Relaxed structures: ZnSiO3

Biaxial strain was applied to ZnSiO3 in the (0001) plane. Positive strain is tensile. Indices refer to the conventional cell of the ordered crystal (R32). The atoms and the rest of the lattice relaxed, so that the only stress is the imposed one.

ZnSiO3 (R32), +1% biaxial strain in the (0001) plane, relaxed in PBEsol (VASP):
{"group": "R32", "cell": {"a": 4.965, "c": 12.705}, "sites": [["O", "9d", 0, 0.7322, 0], ["O", "9e", 0, 0.3597, 0.5], ["Si", "6c", 0, 0, 0.1014], ["Zn", "6c", 0, 0, 0.386]]}

ZnSiO3 (R32), +2% biaxial strain in the (0001) plane, relaxed in PBEsol (VASP):
{"group": "R32", "cell": {"a": 5.015, "c": 12.643}, "sites": [["O", "9d", 0, 0.7333, 0], ["O", "9e", 0, 0.3606, 0.5], ["Si", "6c", 0, 0, 0.1019], ["Zn", "6c", 0, 0, 0.3843]]}

ZnSiO3 (R32), +2% biaxial strain in the (0001) plane, other dimensions held, relaxed in PBEsol (VASP):
{"group": "R32", "cell": {"a": 5.015, "c": 12.773}, "sites": [["O", "9d", 0, 0.7333, 0], ["O", "9e", 0, 0.3614, 0.5], ["Si", "6c", 0, 0, 0.1016], ["Zn", "6c", 0, 0, 0.3845]]}
